Relaxed structures: BiSbSeTe2

In a sheet of BiSbSeTe2, a fraction x of the Se atoms was replaced by S. Every composition used one cell of 10 atoms with 2 of these sites, and the atoms and the in-plane lattice relaxed.

A sheet of BiSbSeTe2, relaxed in r2SCAN:
10
Lattice="7.4152 0.0031 0 -0.0018 4.2619 0 0 0 20.2562" pbc="T T F"
Te 0.67 1.061 6.546
Te 4.268 3.193 6.546
Sb 1.885 3.192 8.198
Bi 5.543 1.063 8.365
Se 3.097 1.062 10.096
Se 6.766 3.194 10.161
Bi 4.319 3.193 11.891
Sb 0.562 1.061 12.058
Te 5.594 1.063 13.71
Te 1.777 3.192 13.71

A sheet of Bi2Sb2SeSTe4, relaxed in r2SCAN:
10
Lattice="7.3927 0.0031 0 -0.0018 4.2394 0 0 0 20.2235" pbc="T T F"
Te 4.244 3.176 6.542
Te 0.689 1.055 6.614
Sb 1.904 3.175 8.256
Bi 5.487 1.057 8.381
S 3.163 1.056 10.065
Se 6.744 3.177 10.145
Bi 4.259 3.176 11.788
Sb 0.558 1.055 12.025
Te 5.556 1.057 13.618
Te 1.773 3.175 13.686

A sheet of Bi2Sb2SeSTe4, relaxed in PBEsol:
10
Lattice="7.2667 0.0031 0 -0.0018 4.1858 0 0 0 20.2235" pbc="T T F"
Te 4.161 3.136 6.56
Te 0.669 1.042 6.66
Bi 5.402 1.044 8.362
Sb 1.855 3.135 8.367
S 3.008 1.043 10.083
Se 6.682 3.137 10.134
Bi 4.184 3.136 11.801
Sb 0.598 1.042 11.919
Te 5.477 1.044 13.584
Te 1.755 3.135 13.649

A sheet of BiSbSTe2, relaxed in r2SCAN:
10
Lattice="7.3729 0.0031 0 -0.0018 4.2178 0 0 0 20.1407" pbc="T T F"
Te 0.689 1.05 6.593
Te 4.242 3.16 6.581
Sb 1.898 3.159 8.252
Bi 5.517 1.052 8.418
S 3.154 1.051 10.029
S 6.652 3.161 10.112
Bi 4.289 3.16 11.723
Sb 0.536 1.05 11.889
Te 1.744 3.159 13.548
Te 5.564 1.052 13.559

A sheet of BiSbSTe2, relaxed in PBEsol:
10
Lattice="7.2322 0.0031 0 -0.0018 4.1647 0 0 0 20.1407" pbc="T T F"
Te 0.654 1.037 6.635
Te 4.148 3.12 6.613
Bi 5.413 1.039 8.407
Sb 1.815 3.119 8.367
S 2.985 1.038 10.048
S 6.634 3.121 10.093
Bi 4.206 3.12 11.734
Sb 0.572 1.037 11.774
Te 5.471 1.039 13.528
Te 1.733 3.119 13.506
